Magnetic moments of Pd3FeSn2 (Pnma)

The starting structure is that of MnPd3Ge2 (Pnma), with Mn replaced by Fe, and Ge replaced by Sn.

Method
VASP relaxed the atoms and the lattice in PBE, with PBE PAW potentials (Fe_pv, Pd, Sn_d), a 520 eV cutoff, Gaussian smearing of 0.1 eV and 4×9×2 k-points along the computed cell's own vectors. The spins are collinear and spin–orbit coupling is left out, so no moment has an orbital part. An atom's moment is the part within a sphere round it, so the atoms' moments needn't add up to the cell's. In a test, such moments on V to Ni lay typically 0.2 to 0.4 μB from measured ordered moments. In a test, a search of spin orders like the one below ended with antiparallel spins for three in four known antiferromagnets, and with parallel ones for seven in eight ferromagnets.

Computing times, on virtual CPUs of a shared server
Method | k-points | Work | Runs | Total CPU time
PBE (VASP) | 4×9×2 | 1 cell of 24 atoms, relaxed | 9 | 15 h
A total includes any relaxation, mostly from another method's geometry, and further runs for band edges, spin states, other properties or references, whose cells and meshes can differ.

The PBE formation energy is against the pure elements, each relaxed by the same method, and has no fitted corrections. In a test on known compounds, such values lay typically 0.05 eV per atom from measured enthalpies, and over 0.18 in one case of ten. It doesn't show whether the crystal is stable against other compounds.

Structure
The crystal is orthorhombic (Pnma). Its 24-atom cell in POSCAR format:
Pd3FeSn2
1.0
7.3886 0 0
0 3.1243 0
0 0 17.8318
Fe Pd Sn
4 12 8
Direct
0.5237 0.75 0.2019
0.0237 0.75 0.2981
0.4763 0.25 0.7981
0.9763 0.25 0.7019
0.9551 0.25 0.4217
0.4551 0.25 0.0783
0.0449 0.75 0.5783
0.5449 0.75 0.9217
0.8333 0.25 0.1705
0.3333 0.25 0.3295
0.1667 0.75 0.8295
0.6667 0.75 0.6705
0.6041 0.75 0.4346
0.1041 0.75 0.0654
0.3959 0.25 0.5654
0.8959 0.25 0.9346
0.7459 0.75 0.0491
0.2459 0.75 0.4509
0.2541 0.25 0.9509
0.7541 0.25 0.5491
0.7003 0.25 0.3105
0.2003 0.25 0.1895
0.2997 0.75 0.6895
0.7997 0.75 0.8105

Spin moments in μB, in the same order of atoms:
PBE: 2.78 −2.78 −2.78 2.78 −0.05 0.05 0.05 −0.05 0.04 −0.04 −0.04 0.04 0.00 0.00 0.00 0.00 0.00 0.00 0.00 0.00 0.00 0.00 0.00 0.00

Results
Property | Method and value
Net spin moment of the 24-atom cell | PBE gives 0.00 μB
Formation energy | PBE gives −0.278 eV/atom
Volume | PBE gives 17.15 Å³ per atom

In PBE the state given has antiparallel spins that cancel, and no gap or one of under 0.1 eV. Its spins started with sizes of 3 μB on Fe. The crystal was first relaxed from a start with parallel spins, and two other patterns of signs were then tried at that geometry. The lower lay 4 meV per atom of Fe below the first state, so it was relaxed in its turn and is the one given. The first had parallel spins, with a net moment of 11.36 μB for this cell. So small a difference leaves the true order open. The relaxation kept the symmetry of the atoms and their starting spins. Any distortions of under 0.02 Å were then averaged out.